Crystal record: In6TeSe3S4 (P1)

This crystal was modelled from In3Se2S2 (C2/m) by replacing 25% of the Se by Te in an ordered pattern.

How was it computed?
r2SCAN: meta-GGA DFT (VASP), gave the structure
PBEsol: plane-wave DFT (VASP), relaxed for itself
PET-OMat-S: machine-learned potential, relaxed for itself

Computing times, on virtual CPUs of a shared Intel Xeon server
Method | k-points | One run
r2SCAN (VASP) | 6×5×5 | not given
r2SCAN (GPAW) | 6×5×5 | 14 min on 8 CPUs
PBEsol (VASP) | 6×5×5 | not given
PET-OMat-S | n/a | under 1 s on 1 CPU
One run is the wall time to compute the 14-atom cell from scratch, at fixed geometry with those k-points, plus any analysis of its bands, orbitals and charges, which differs between methods.

The formation energy's elemental references include the S8 molecule. The density of states is a broadened average over interpolated bands, and can be 20% or more from the value at the Fermi level itself.

Where are the atoms?
The crystal is triclinic (P1). Its primitive cell in POSCAR format:
In6TeSe3S4
1.0
-6.4898 1.9562 -0.0055
0.0046 7.84 -0.0015
0.9607 -3.9181 -6.7939
S Te Se In
4 1 3 6
Direct
0.2652 0.1309 0.8931
0.2632 0.6279 0.889
0.7343 0.8717 0.1082
0.737 0.3701 0.1107
0.775 0.8609 0.6082
0.7439 0.376 0.6239
0.2479 0.128 0.3783
0.2501 0.6223 0.373
0.001 0.0103 0.0172
0.9965 0.4989 0.9996
0.4787 0.7521 0.242
0.4894 0.2521 0.2508
0.5105 0.2509 0.7557
0.5073 0.7478 0.7503

What does the calculation predict?
Property | Method and value
Formation energy (eV/atom) | r2SCAN gives −0.625, PBEsol gives −0.485, PET-OMat-S gives −0.463
Volume per atom (Å³) | r2SCAN gives 24.70, PBEsol gives 23.97, PET-OMat-S gives 25.54
Bulk modulus (GPa) | PET-OMat-S gives 37
Density of states within 0.4 eV of E_F (states/eV per atom) | r2SCAN gives 0.20, PBEsol gives 0.20

It has no band gap in r2SCAN.

What is known of its stability?
At 0 K, PET-OMat-S finds no imaginary vibration in a supercell of 28 atoms. Its r2SCAN energy of mixing from In3Se2S2 and In3Te2S2 in the C2/m structure is +3 meV/atom.